Relaxed structures: LiMg2Mn3O8

Hydrostatic pressure was applied to LiMg2Mn3O8. The atoms and the lattice relaxed at each pressure.

LiMg2Mn3O8 (R3m), spin-polarized, unstable to distortion according to a learned potential, relaxed in PBEsol (VASP):
{"group": "R3m", "cell": {"a": 5.728, "c": 14.507}, "sites": [["Li", "3a", 0, 0, 0.1175], ["Mg", "3a", 0, 0, 0.5002], ["Mg", "3a", 0, 0, 0.8782], ["Mn", "9b", 0.0042, 0.5021, 0.0009], ["O", "3a", 0, 0, 0.2634], ["O", "3a", 0, 0, 0.7387], ["O", "9b", 0.0291, 0.5145, 0.2603], ["O", "9b", 0.1806, 0.3613, 0.0727]]}

LiMg2Mn3O8 (R3m), at 5 GPa, spin-polarized, relaxed in PBEsol (VASP):
{"group": "R3m", "cell": {"a": 5.674, "c": 14.339}, "sites": [["Li", "3a", 0, 0, 0.8806], ["Mg", "3a", 0, 0, 0.1225], ["Mg", "3a", 0, 0, 0.5], ["Mn", "9b", 0.1687, 0.3373, 0.3325], ["O", "3a", 0, 0, 0.261], ["O", "3a", 0, 0, 0.7378], ["O", "9b", 0.0255, 0.5127, 0.2599], ["O", "9b", 0.1808, 0.3617, 0.0736]]}

LiMg2Mn3O8 (R3m), at 10 GPa, spin-polarized, relaxed in PBEsol (VASP):
{"group": "R3m", "cell": {"a": 5.626, "c": 14.197}, "sites": [["Li", "3a", 0, 0, 0.1208], ["Mg", "3a", 0, 0, 0.4998], ["Mg", "3a", 0, 0, 0.8769], ["Mn", "9b", 0.0039, 0.502, 0.0008], ["O", "3a", 0, 0, 0.2611], ["O", "3a", 0, 0, 0.7393], ["O", "9b", 0.0277, 0.5138, 0.2593], ["O", "9b", 0.1783, 0.3566, 0.074]]}

LiMg2Mn3O8 (R3m), at 15 GPa, spin-polarized, relaxed in PBEsol (VASP):
{"group": "R3m", "cell": {"a": 5.584, "c": 14.073}, "sites": [["Li", "3a", 0, 0, 0.8782], ["Mg", "3a", 0, 0, 0.1235], ["Mg", "3a", 0, 0, 0.5004], ["Mn", "9b", 0.1686, 0.3372, 0.3325], ["O", "3a", 0, 0, 0.2605], ["O", "3a", 0, 0, 0.7398], ["O", "9b", 0.0213, 0.5107, 0.2588], ["O", "9b", 0.1802, 0.3604, 0.0745]]}
